Relaxed structures: Mg3Cd3Se2Te4

In Mg3Cd3Se2Te4, one Cd atom in 9 (site 1 of 3) was replaced by V or In. All runs used one cell of 36 atoms, in which the atoms and the lattice relaxed.

Mg3Cd3Se2Te4 (P3m1), relaxed in r2SCAN (VASP):
{"group": "P3m1", "cell": {"a": 4.492, "c": 21.965}, "sites": [["Cd", "1b", "1/3", "2/3", 0.8372], ["Cd", "1c", "2/3", "1/3", 0.0148], ["Cd", "1c", "2/3", "1/3", 0.6601], ["Mg", "1b", "1/3", "2/3", 0.1651], ["Mg", "1b", "1/3", "2/3", 0.4839], ["Mg", "1c", "2/3", "1/3", 0.3376], ["Se", "1c", "2/3", "1/3", 0.1362], ["Se", "1c", "2/3", "1/3", 0.4547], ["Te", "1b", "1/3", "2/3", 0.293], ["Te", "1b", "1/3", "2/3", 0.6118], ["Te", "1b", "1/3", "2/3", 0.9665], ["Te", "1c", "2/3", "1/3", 0.7893]]}

V substituting for Cd (site 1 of 3) in Mg3Cd3Se2Te4 (P3m1), 1 in 9, spin-polarized, relaxed in r2SCAN (VASP):
{"group": "P31m", "cell": {"a": 7.737, "c": 22.025}, "sites": [["Cd", "1a", 0, 0, 0.3412], ["Cd", "2b", "1/3", "2/3", 0.3383], ["Cd", "2b", "1/3", "2/3", 0.9894], ["Cd", "3c", 0, 0.3302, 0.1618], ["Mg", "1a", 0, 0, 0.663], ["Mg", "2b", "1/3", "2/3", 0.6623], ["Mg", "3c", 0, 0.3335, 0.5158], ["Mg", "3c", 0, 0.3386, 0.8352], ["Se", "1a", 0, 0, 0.5461], ["Se", "1a", 0, 0, 0.8606], ["Se", "2b", "1/3", "2/3", 0.5457], ["Se", "2b", "1/3", "2/3", 0.8669], ["Te", "1a", 0, 0, 0.2128], ["Te", "2b", "1/3", "2/3", 0.2095], ["Te", "3c", 0, 0.3126, 0.033], ["Te", "3c", 0, 0.3342, 0.7079], ["Te", "3c", 0, 0.3351, 0.3885], ["V", "1a", 0, 0, 0.9756]]}

V substituting for Cd (site 1 of 3) in Mg3Cd3Se2Te4 (P3m1), 1 in 9, spin-polarized, relaxed in PBEsol (VASP):
{"group": "P31m", "cell": {"a": 7.694, "c": 21.796}, "sites": [["Cd", "1a", 0, 0, 0.6583], ["Cd", "2b", "1/3", "2/3", 0.0087], ["Cd", "2b", "1/3", "2/3", 0.6633], ["Cd", "3c", 0, 0.6716, 0.8386], ["Mg", "1a", 0, 0, 0.3365], ["Mg", "2b", "1/3", "2/3", 0.3374], ["Mg", "3c", 0, 0.6599, 0.1625], ["Mg", "3c", 0, 0.6664, 0.4845], ["Se", "1a", 0, 0, 0.1399], ["Se", "1a", 0, 0, 0.4546], ["Se", "2b", "1/3", "2/3", 0.1313], ["Se", "2b", "1/3", "2/3", 0.455], ["Te", "1a", 0, 0, 0.787], ["Te", "2b", "1/3", "2/3", 0.7922], ["Te", "3c", 0, 0.6637, 0.613], ["Te", "3c", 0, 0.6657, 0.2908], ["Te", "3c", 0, 0.6943, 0.9678], ["V", "1a", 0, 0, 0.0267]]}

In substituting for Cd (site 1 of 3) in Mg3Cd3Se2Te4 (P3m1), 1 in 9, spin-polarized, relaxed in r2SCAN (VASP):
{"group": "P31m", "cell": {"a": 7.781, "c": 22.169}, "sites": [["Cd", "1a", 0, 0, 0.3389], ["Cd", "2b", "1/3", "2/3", 0.3425], ["Cd", "2b", "1/3", "2/3", 0.9849], ["Cd", "3c", 0, 0.3369, 0.1659], ["In", "1a", 0, 0, 0.9825], ["Mg", "1a", 0, 0, 0.6626], ["Mg", "2b", "1/3", "2/3", 0.6598], ["Mg", "3c", 0, 0.332, 0.5158], ["Mg", "3c", 0, 0.3361, 0.8316], ["Se", "1a", 0, 0, 0.5463], ["Se", "1a", 0, 0, 0.8554], ["Se", "2b", "1/3", "2/3", 0.5441], ["Se", "2b", "1/3", "2/3", 0.8642], ["Te", "1a", 0, 0, 0.2108], ["Te", "2b", "1/3", "2/3", 0.2142], ["Te", "3c", 0, 0.3311, 0.3891], ["Te", "3c", 0, 0.3359, 0.7052], ["Te", "3c", 0, 0.3403, 0.0371]]}

In substituting for Cd (site 1 of 3) in Mg3Cd3Se2Te4 (P3m1), 1 in 9, spin-polarized, relaxed in PBEsol (VASP) (doubtful):
{"group": "P31m", "cell": {"a": 7.776, "c": 21.806}, "sites": [["Cd", "1a", 0, 0, 0.6609], ["Cd", "2b", "1/3", "2/3", 0.0159], ["Cd", "2b", "1/3", "2/3", 0.6585], ["Cd", "3c", 0, 0.6642, 0.8346], ["In", "1a", 0, 0, 0.0122], ["Mg", "1a", 0, 0, 0.338], ["Mg", "2b", "1/3", "2/3", 0.339], ["Mg", "3c", 0, 0.665, 0.1656], ["Mg", "3c", 0, 0.6673, 0.4838], ["Se", "1a", 0, 0, 0.1379], ["Se", "1a", 0, 0, 0.4557], ["Se", "2b", "1/3", "2/3", 0.1365], ["Se", "2b", "1/3", "2/3", 0.4566], ["Te", "1a", 0, 0, 0.7905], ["Te", "2b", "1/3", "2/3", 0.7881], ["Te", "3c", 0, 0.6555, 0.9647], ["Te", "3c", 0, 0.6659, 0.2938], ["Te", "3c", 0, 0.6681, 0.6128]]}
